Fe4P (P-43m)

This crystal was modelled from Fe4N (P-43m) by replacing N by P.

GPAW relaxed the cell in PBE, with GPAW's PBE PAW data sets, plane waves to 850 eV, Gaussian smearing of 0.1 eV. A copy was also relaxed with the machine-learned potential PET-OMat-S.

Computing times, on virtual CPUs of a shared server
Method | k-points | One run
PBE (GPAW) | 9×9×9 | 3.2 min on 2 CPUs
PET-OMat-S | n/a | under 1 s on 1 CPU
One run is the wall time to compute the 5-atom cell from scratch, at fixed geometry with those k-points, plus any analysis of its bands, orbitals and charges, which differs between methods.

A machine-learned potential finds that this structure, once disturbed, distorts and gains at least 666 meV per atom. The density of states is a broadened average over interpolated bands, and can be 20% or more from the value at the Fermi level itself. The formation energy's elemental references include orthorhombic P. The spins were started parallel, and another order may lie lower.

The crystal is cubic (P-43m). Its primitive cell in POSCAR format:
Fe4P
1.0
4.1012 0 0
0 4.1012 0
0 0 4.1012
P Fe
1 4
Direct
0 0 0
0.2966 0.2966 0.2966
0.2966 0.7034 0.7034
0.7034 0.7034 0.2966
0.7034 0.2966 0.7034

Property | PBE | PET-OMat-S
Formation energy (eV/atom) | 0.543 | 0.515
Spin moment per atom (μB) | 1.56 | n/a
Volume per atom (Å³) | 13.80 | 13.73
Density of states at E_F (states/eV per atom) | 0.97 | n/a

It has no band gap in PBE, and the states at the Fermi level are mainly Fe d.

At 0 K, PET-OMat-S finds it unstable against strain. In PBE it is unstable against its elements.